Relaxed structures: Sc5Ga3

In Sc5Ga3, one Ga atom in 12 (site 2 of 2) was replaced by Al, Ge or In. All runs used one cell of 32 atoms, in which the atoms and the lattice relaxed.

Sc5Ga3 (C2/m), relaxed in PBEsol:
{"group": "C2/m", "cell": {"a": 7.99, "b": 13.84, "c": 5.865, "beta": 91.47}, "sites": [["Ga", "4i", 0.0948, 0, 0.6949], ["Ga", "8j", 0.1999, 0.2984, 0.7847], ["Sc", "4g", 0, 0.1482, 0], ["Sc", "4h", 0, 0.1829, 0.5], ["Sc", "4i", 0.2329, 0.5, 0.7411], ["Sc", "8j", 0.1231, 0.3806, 0.2446]]}

Sc5Ga3 (C2/m), relaxed in HSE06:
{"group": "C2/m", "cell": {"a": 8.065, "b": 13.985, "c": 5.973, "beta": 91.56}, "sites": [["Ga", "4i", 0.093, 0, 0.6959], ["Ga", "8j", 0.2009, 0.2989, 0.7803], ["Sc", "4g", 0, 0.1519, 0], ["Sc", "4h", 0, 0.182, 0.5], ["Sc", "4i", 0.2327, 0.5, 0.7359], ["Sc", "8j", 0.1222, 0.3796, 0.2431]]}

Al substituting for Ga (site 2 of 2) in Sc5Ga3 (C2/m), 1 in 12, relaxed in PBEsol:
32
Lattice="-8.0063 -0.0036 -0.0117 -4 6.9364 -0.003 0.3043 -0.0047 -11.7168" pbc="T T T"
Ga -9.337 4.122 -10.511
Ga -5.342 2.778 -10.395
Sc -2.759 1.634 -10.299
Sc -6.755 5.254 -10.281
Sc -9.612 6.914 -10.229
Ga -4.512 6.917 -9.956
Sc -7.848 2.508 -8.808
Sc -3.719 4.392 -8.799
Ga -7.053 0.002 -7.673
Sc -1.941 0.019 -7.382
Sc -4.776 1.61 -7.323
Sc -8.821 5.284 -7.293
Ga -2.22 2.799 -7.103
Al -6.206 4.103 -7.115
Sc -7.866 2.014 -5.864
Sc -3.81 4.915 -5.853
Ga -5.478 2.817 -4.661
Ga -9.47 4.144 -4.591
Sc -2.896 1.671 -4.417
Sc -6.902 5.302 -4.406
Sc -5.747 0.011 -4.34
Ga -0.649 0.004 -4.049
Sc -7.915 2.537 -2.943
Sc -3.936 4.401 -2.935
Ga -7.196 -0.004 -1.786
Sc -2.099 0.005 -1.504
Sc -8.951 5.283 -1.458
Sc -4.956 1.668 -1.434
Ga -2.369 2.798 -1.263
Ga -6.378 4.148 -1.288
Sc -7.989 2.064 -0.014
Sc -4.025 4.866 -0.007

Al substituting for Ga (site 2 of 2) in Sc5Ga3 (C2/m), 1 in 12, relaxed in r2SCAN:
32
Lattice="-8.0683 -0.0034 -0.0057 -4.0312 6.9864 -0.0014 0.3157 -0.0023 -11.8973" pbc="T T T"
Ga -9.405 4.153 -10.667
Sc -2.772 1.656 -10.451
Ga -5.372 2.779 -10.51
Sc -6.794 5.272 -10.459
Sc -9.687 6.96 -10.352
Ga -4.533 6.967 -10.113
Sc -7.892 2.513 -8.938
Sc -3.749 4.43 -8.93
Ga -7.103 -0.005 -7.773
Sc -1.941 0.009 -7.521
Sc -4.807 1.627 -7.431
Sc -8.886 5.298 -7.373
Ga -2.23 2.796 -7.258
Al -6.245 4.133 -7.211
Sc -7.936 2.066 -5.95
Sc -3.823 4.915 -5.942
Ga -5.522 2.84 -4.736
Ga -9.544 4.196 -4.618
Sc -2.913 1.706 -4.514
Sc -6.955 5.334 -4.472
Sc -5.798 0.02 -4.377
Ga -0.647 0.009 -4.122
Sc -7.981 2.553 -2.982
Sc -3.962 4.448 -2.979
Ga -7.256 0.004 -1.803
Sc -2.106 0.015 -1.554
Sc -9.021 5.316 -1.472
Sc -4.997 1.702 -1.429
Ga -6.426 4.203 -1.352
Ga -2.385 2.822 -1.27
Sc -8.035 2.116 -0.007
Sc -4.071 4.868 -0.005

Al substituting for Ga (site 2 of 2) in Sc5Ga3 (C2/m), 1 in 12, relaxed in HSE06:
32
Lattice="-8.0852 -0.0021 -0.0087 -4.0408 7.0037 -0.0052 0.3121 0.0016 -11.949" pbc="T T T"
Ga -9.439 4.146 -10.761
Sc -6.815 5.269 -10.563
Ga -5.389 2.748 -10.477
Sc -2.801 1.655 -10.449
Sc -9.726 6.97 -10.405
Ga -4.542 6.976 -10.171
Sc -7.906 2.483 -8.981
Sc -3.767 4.447 -8.971
Ga -11.164 6.988 -7.796
Sc -5.975 7.001 -7.554
Sc -4.808 1.633 -7.511
Ga -2.237 2.757 -7.389
Sc -8.904 5.289 -7.362
Al -6.253 4.134 -7.218
Sc -7.99 2.133 -5.979
Sc -3.802 4.869 -5.975
Ga -5.546 2.862 -4.778
Sc -2.927 1.732 -4.582
Ga -9.573 4.256 -4.548
Sc -5.828 0.035 -4.397
Sc -6.991 5.354 -4.449
Ga -0.647 0.023 -4.162
Sc -8.001 2.557 -2.998
Sc -3.97 4.504 -2.995
Ga -7.277 0.019 -1.799
Sc -2.095 0.029 -1.561
Sc -9.02 5.342 -1.53
Sc -5.001 1.727 -1.399
Ga -6.436 4.257 -1.448
Ga -2.379 2.852 -1.231
Sc -8.009 2.169 -0.012
Sc -4.117 4.834 -0.005

Ge substituting for Ga (site 2 of 2) in Sc5Ga3 (C2/m), 1 in 12, relaxed in PBEsol:
32
Lattice="-7.9739 0.0128 -0.0233 -3.9979 6.92 -0.0403 0.2862 0.0482 -11.7305" pbc="T T T"
Sc -7.646 2.122 -11.761
Ga -9.331 4.174 -10.546
Ga -5.325 2.822 -10.439
Sc -2.775 1.678 -10.317
Sc -6.757 5.3 -10.315
Sc -9.605 6.969 -10.267
Ga -4.517 6.96 -9.989
Sc -7.808 2.559 -8.835
Sc -3.747 4.443 -8.837
Ga -7.035 0.048 -7.638
Sc -1.941 0.052 -7.383
Sc -8.772 5.331 -7.355
Sc -4.796 1.724 -7.319
Ge -6.23 4.226 -7.318
Ga -2.214 2.839 -7.098
Sc -7.747 2.148 -5.89
Sc -3.927 4.84 -5.895
Ga -9.464 4.147 -4.722
Sc -2.911 1.648 -4.451
Sc -6.887 5.258 -4.473
Ga -5.462 2.768 -4.447
Sc -9.738 6.93 -4.415
Ga -4.649 6.934 -4.158
Sc -7.972 2.539 -2.96
Sc -3.853 4.418 -2.963
Ga -7.174 0.02 -1.802
Sc -2.08 0.012 -1.523
Sc -4.93 1.676 -1.479
Sc -8.918 5.298 -1.469
Ga -6.355 4.149 -1.385
Ga -2.36 2.806 -1.221
Sc -4.044 4.858 -0.035

In substituting for Ga (site 2 of 2) in Sc5Ga3 (C2/m), 1 in 12, relaxed in PBEsol:
32
Lattice="-8.0336 -0.0054 -0.0361 -4.0119 6.9502 -0.0494 0.2695 0.0532 -11.7329" pbc="T T T"
Sc -7.644 2.187 -11.777
Ga -9.415 4.169 -10.664
Sc -2.84 1.654 -10.352
Sc -6.835 5.288 -10.367
Sc -9.709 6.953 -10.312
Ga -5.416 2.814 -10.2
Ga -4.574 6.967 -10.083
Sc -8.07 2.489 -8.869
Sc -3.601 4.472 -8.861
Ga -7.096 0.049 -7.682
Sc -1.935 0.111 -7.409
Sc -4.77 1.622 -7.365
In -6.231 4.155 -7.358
Sc -8.891 5.362 -7.331
Ga -2.244 2.855 -7.052
Sc -7.847 2.045 -5.888
Sc -3.862 4.948 -5.885
Ga -9.512 4.166 -4.685
Ga -5.496 2.825 -4.581
Sc -2.919 1.663 -4.451
Sc -6.93 5.295 -4.41
Sc -9.791 6.964 -4.409
Ga -4.673 6.967 -4.11
Sc -8.039 2.538 -2.975
Sc -3.87 4.448 -2.973
Ga -7.226 0.016 -1.779
Sc -2.096 0.04 -1.495
Sc -4.978 1.723 -1.489
Ga -6.412 4.209 -1.501
Sc -8.974 5.334 -1.516
Ga -2.376 2.823 -1.219
Sc -4.145 4.816 -0.048

In substituting for Ga (site 2 of 2) in Sc5Ga3 (C2/m), 1 in 12, relaxed in r2SCAN:
32
Lattice="-8.0955 -0.006 -0.0322 -4.0423 7.0022 -0.0551 0.278 0.0657 -11.9188" pbc="T T T"
Ga -9.487 4.21 -10.829
Sc -2.856 1.686 -10.53
Sc -6.879 5.33 -10.545
Ga -5.447 2.842 -10.356
Sc -9.796 7.022 -10.447
Ga -4.607 7.036 -10.273
Sc -8.107 2.495 -9.008
Sc -3.637 4.529 -9.002
Ga -7.14 0.045 -7.762
Sc -1.933 0.116 -7.557
Sc -4.809 1.658 -7.479
In -6.28 4.206 -7.497
Sc -8.956 5.399 -7.417
Ga -2.249 2.873 -7.194
Sc -7.892 2.096 -5.98
Sc -3.894 4.95 -5.981
Ga -9.586 4.206 -4.744
Sc -2.938 1.692 -4.553
Ga -5.536 2.838 -4.618
Sc -6.975 5.324 -4.468
Sc -9.874 7.02 -4.467
Ga -0.662 0.023 -4.135
Sc -8.101 2.551 -3.02
Sc -3.898 4.498 -3.021
Ga -7.283 0.022 -1.806
Sc -2.097 0.041 -1.533
Sc -5.018 1.746 -1.519
Ga -6.462 4.248 -1.541
Sc -9.044 5.367 -1.523
Ga -2.393 2.849 -1.228
Sc -4.185 4.835 -0.05
Sc -7.97 2.171 -0.043

In substituting for Ga (site 2 of 2) in Sc5Ga3 (C2/m), 1 in 12, relaxed in HSE06:
32
Lattice="-8.111 -0.0011 -0.031 -4.0543 7.0238 -0.0536 0.2804 0.064 -11.9537" pbc="T T T"
Ga -9.512 4.22 -10.86
Sc -2.867 1.686 -10.554
Sc -6.894 5.352 -10.584
Sc -9.817 7.051 -10.473
Ga -5.457 2.857 -10.398
Ga -4.615 7.06 -10.317
Sc -8.108 2.493 -9.028
Sc -3.662 4.545 -9.025
Ga -7.154 0.042 -7.767
Sc -1.945 0.111 -7.585
Sc -4.821 1.667 -7.503
In -6.292 4.216 -7.511
Sc -8.969 5.42 -7.429
Ga -2.251 2.875 -7.24
Sc -7.909 2.12 -5.998
Sc -3.897 4.948 -6.002
Ga -9.61 4.227 -4.732
Sc -2.948 1.705 -4.571
Ga -5.554 2.855 -4.622
Sc -6.998 5.35 -4.467
Sc -5.835 0.025 -4.425
Ga -0.655 0.026 -4.146
Sc -8.105 2.558 -3.029
Sc -3.919 4.523 -3.029
Ga -7.306 0.025 -1.811
Sc -2.102 0.034 -1.528
Sc -5.023 1.743 -1.519
Ga -6.472 4.256 -1.546
Sc -9.055 5.383 -1.537
Ga -2.393 2.866 -1.227
Sc -7.988 2.197 -0.042
Sc -4.198 4.837 -0.047
